Crystal record: Ba3O2S (P-3m1)

The starting structure is a calculated one from the Open Quantum Materials Database.

How was it computed?
HSE06: hybrid DFT (VASP), gave the structure
r2SCAN: meta-GGA DFT (VASP), relaxed for itself
MACE-MPA-0: machine-learned potential, relaxed for itself
rSCAN: meta-GGA DFT (GPAW), at the HSE06 geometry

Computing times, on virtual CPUs of a shared Intel Xeon server
Method | k-points | One run
HSE06 (VASP) | 5×5×2 | not given
r2SCAN (VASP) | 8×8×3 | not given
rSCAN (GPAW) | 8×8×3 | 3.9 min on 2 CPUs
TASK (VASP) | 8×8×3 | not given
B1WC (VASP) | 4×4×2 | not given
MACE-MPA-0 | n/a | under 1 s on 1 CPU
One run is the wall time to compute the 6-atom cell from scratch, at fixed geometry with those k-points, plus any analysis of its bands, orbitals and charges, which differs between methods. Semilocal runs correct the energies, forces and stresses of HSE06 (VASP) for a coarse k-mesh, and a single run's time leaves them out.

The formation energy's elemental references include the S8 molecule.

Where are the atoms?
data_Ba3O2S
_symmetry_space_group_name_H-M 'P-3m1'
_symmetry_Int_Tables_number 164
_cell_length_a 4.093
_cell_length_b 4.093
_cell_length_c 10.139
_cell_angle_alpha 90
_cell_angle_beta 90
_cell_angle_gamma 120
loop_
_atom_site_label
_atom_site_fract_x
_atom_site_fract_y
_atom_site_fract_z
O1 0.6667 0.3333 0.1517
S1 0 0 0.5
Ba1 0 0 0
Ba2 0.3333 0.6667 0.3031

What does the calculation predict?
Band gap (eV): HSE06 gives 3.00, r2SCAN gives 2.31, rSCAN gives 2.21
Formation energy (eV/atom): HSE06 gives −2.430, r2SCAN gives −2.608, MACE-MPA-0 gives −2.351
Volume per atom (Å³): HSE06 gives 24.51, r2SCAN gives 24.68, MACE-MPA-0 gives 25.35
Bulk modulus (GPa): MACE-MPA-0 gives 51
Harmonic-mean electron mass (m_e): r2SCAN gives 0.491
Harmonic-mean hole mass (m_e): r2SCAN gives 0.95
Shear modulus (GPa): MACE-MPA-0 gives 25

In HSE06 the gap is indirect; the valence edge is mainly S p. TASK in the program GPAW has no result, as it didn't converge within the allowed steps.

What is known of its stability?
At 0 K, PBEsol in the program VASP finds no imaginary vibration at the zone centre.